Relaxed structures: ZnV2O6

One point defect at a time was put into ZnV2O6: O vacancy (1-fold site); Zn interstitial; He interstitial. The perfect cell has 36 atoms. Its lattice was held, and the atoms relaxed.

ZnV2O6 (Amm2), relaxed in PBEsol+U (SIESTA):
{"group": "Amm2", "cell": {"a": 5.161, "b": 5.381, "c": 9.622}, "sites": [["O", "2a", 0, 0, 0.8034], ["O", "2b", 0.5, 0, 0.3416], ["O", "8f", 0.2443, 0.2251, 0.5683], ["V", "2a", 0, 0, 0.632], ["V", "2b", 0.5, 0, 0.5064], ["Zn", "2a", 0, 0, 0.0026]]}

A neutral O vacancy (1-fold site) in ZnV2O6 (Amm2), 36-atom cell, spin-polarized, relaxed in r2SCAN (our DFT code):
{"group": "Cmm2", "cell": {"a": 10.287, "b": 10.757, "c": 9.646}, "sites": [["O", "2a", 0, 0, 0.3311], ["O", "4c", 0.25, 0.25, 0.3003], ["O", "4d", 0.236, 0, 0.8017], ["O", "4e", 0, 0.2646, 0.8441], ["O", "8f", 0.126, 0.1126, 0.5567], ["O", "8f", 0.1271, 0.1421, 0.0633], ["O", "8f", 0.1298, 0.3659, 0.0699], ["O", "8f", 0.1313, 0.3857, 0.573], ["V", "2a", 0, 0, 0.4944], ["V", "2b", 0, 0.5, 0.5818], ["V", "4c", 0.25, 0.25, 0.1307], ["V", "4d", 0.2402, 0, 0.6312], ["V", "4e", 0, 0.2583, 0.007], ["Zn", "4c", 0.25, 0.25, 0.501], ["Zn", "4d", 0.2423, 0, 0.9998]]}

A neutral O vacancy (1-fold site) in ZnV2O6 (Amm2), 36-atom cell, spin-polarized, relaxed in PBEsol (our DFT code):
{"group": "Cmm2", "cell": {"a": 10.271, "b": 10.718, "c": 9.689}, "sites": [["O", "2a", 0, 0, 0.3375], ["O", "4c", 0.25, 0.25, 0.3001], ["O", "4d", 0.2393, 0, 0.8003], ["O", "4e", 0, 0.2633, 0.8455], ["O", "8f", 0.1266, 0.1138, 0.5607], ["O", "8f", 0.1274, 0.1408, 0.0634], ["O", "8f", 0.1296, 0.3662, 0.0699], ["O", "8f", 0.1301, 0.3856, 0.5702], ["V", "2a", 0, 0, 0.5001], ["V", "2b", 0, 0.5, 0.5725], ["V", "4c", 0.25, 0.25, 0.1302], ["V", "4d", 0.2406, 0, 0.6309], ["V", "4e", 0, 0.2573, 0.0082], ["Zn", "4c", 0.25, 0.25, 0.4975], ["Zn", "4d", 0.2436, 0, 0.9986]]}

A neutral Zn interstitial in ZnV2O6 (Amm2), 36-atom cell, spin-polarized, relaxed in r2SCAN (our DFT code):
37
Lattice="-5.1436 -5.3784 0 5.1436 -5.3784 0 0 0 9.6458" pbc="T T T"
O -1.242 -9.232 0.488
O 1.24 -6.879 0.49
O 1.24 -3.853 0.488
O -1.242 -1.501 0.49
O 1.301 -9.342 0.651
O -1.303 -6.769 0.652
O -1.303 -3.964 0.651
O 1.301 -1.391 0.652
V -0.001 -8.056 1.28
V -0.001 -2.678 1.28
Zn -2.573 -5.366 1.366
O -0.002 -8.058 2.921
O 0 -2.679 2.921
O -2.573 -5.361 3.276
O 2.571 -5.366 3.276
Zn -0.002 -8.056 4.825
V 2.571 -5.366 4.848
Zn 0 -2.677 4.825
V -2.573 -5.363 4.902
O -3.873 -6.567 5.437
O -1.272 -6.567 5.437
O 1.246 -6.577 5.42
O 3.896 -6.577 5.42
O -3.874 -4.165 5.439
O -1.271 -4.165 5.439
O 1.245 -4.158 5.42
O 3.897 -4.158 5.42
V 0.012 -5.368 6.043
V 5.13 -5.368 6.043
O -0.003 -10.747 7.672
O 0.001 -5.368 7.672
O -2.573 -8.023 8.05
O -2.573 -2.706 8.051
V 2.571 -8.014 9.623
Zn 0.098 -5.367 9.579
Zn 5.044 -5.367 9.579
V 2.571 -2.718 9.622

A neutral Zn interstitial in ZnV2O6 (Amm2), 36-atom cell, spin-polarized, relaxed in PBEsol (our DFT code):
37
Lattice="-5.1357 -5.3588 0 5.1357 -5.3588 0 0 0 9.6893" pbc="T T T"
V 2.567 -7.979 0.015
V 2.567 -2.716 0.015
O -1.231 -9.217 0.531
O 1.229 -6.836 0.531
O 1.229 -3.858 0.531
O -1.231 -1.477 0.531
O 1.293 -9.306 0.672
O -1.295 -6.747 0.672
O -1.295 -3.948 0.672
O 1.293 -1.388 0.672
V -0.001 -8.026 1.267
V -0.001 -2.668 1.267
Zn -2.569 -5.347 1.408
O -0.001 -8.027 2.901
O -0.001 -2.668 2.901
O -2.569 -5.347 3.29
O 2.567 -5.347 3.286
Zn -0.001 -8.026 4.829
Zn -0.001 -2.667 4.829
V -2.569 -5.347 4.924
V 2.567 -5.347 4.863
O -3.868 -6.553 5.45
O -1.27 -6.553 5.45
O 1.242 -6.562 5.424
O 3.892 -6.562 5.424
O 1.242 -4.131 5.424
O 3.892 -4.131 5.424
O -3.868 -4.14 5.45
O -1.27 -4.14 5.45
V 0.013 -5.346 6.053
V 5.121 -5.346 6.053
O -0.005 -10.705 7.696
O 0.004 -5.346 7.696
O -2.569 -8.019 8.132
O 2.567 -8.034 8.132
Zn 0.097 -5.347 9.575
Zn 5.037 -5.347 9.575

A neutral He interstitial in ZnV2O6 (Amm2), 36-atom cell, relaxed in r2SCAN (our DFT code):
{"group": "Cmm2", "cell": {"a": 10.287, "b": 10.757, "c": 9.646}, "sites": [["He", "2b", 0, 0.5, 0.8355], ["O", "2a", 0, 0, 0.3428], ["O", "2b", 0, 0.5, 0.3499], ["O", "4c", 0.25, 0.25, 0.3034], ["O", "4d", 0.2432, 0, 0.8032], ["O", "4e", 0, 0.2423, 0.8467], ["O", "8f", 0.1284, 0.1118, 0.5656], ["O", "8f", 0.1285, 0.3603, 0.0666], ["O", "8f", 0.129, 0.1367, 0.0711], ["O", "8f", 0.129, 0.3882, 0.572], ["V", "2a", 0, 0, 0.5055], ["V", "2b", 0, 0.5, 0.5128], ["V", "4c", 0.25, 0.25, 0.1334], ["V", "4d", 0.2482, 0, 0.6333], ["V", "4e", 0, 0.2461, 0.0094], ["Zn", "4c", 0.25, 0.25, 0.5029], ["Zn", "4d", 0.2486, 0.5, 0.0026]]}

A neutral He interstitial in ZnV2O6 (Amm2), 36-atom cell, relaxed in PBEsol (our DFT code):
{"group": "Cmm2", "cell": {"a": 10.271, "b": 10.718, "c": 9.689}, "sites": [["He", "2b", 0, 0.5, 0.8331], ["O", "2a", 0, 0, 0.3449], ["O", "2b", 0, 0.5, 0.3508], ["O", "4c", 0.25, 0.25, 0.3027], ["O", "4d", 0.2442, 0, 0.8024], ["O", "4e", 0, 0.2424, 0.8484], ["O", "8f", 0.1284, 0.1123, 0.5664], ["O", "8f", 0.1284, 0.3609, 0.0671], ["O", "8f", 0.1289, 0.3877, 0.5716], ["O", "8f", 0.1289, 0.1362, 0.0714], ["V", "2a", 0, 0, 0.5072], ["V", "2b", 0, 0.5, 0.5132], ["V", "4c", 0.25, 0.25, 0.1331], ["V", "4d", 0.2485, 0, 0.6328], ["V", "4e", 0, 0.2462, 0.0107], ["Zn", "4c", 0.25, 0.25, 0.5005], ["Zn", "4d", 0.2486, 0.5, 0.0003]]}
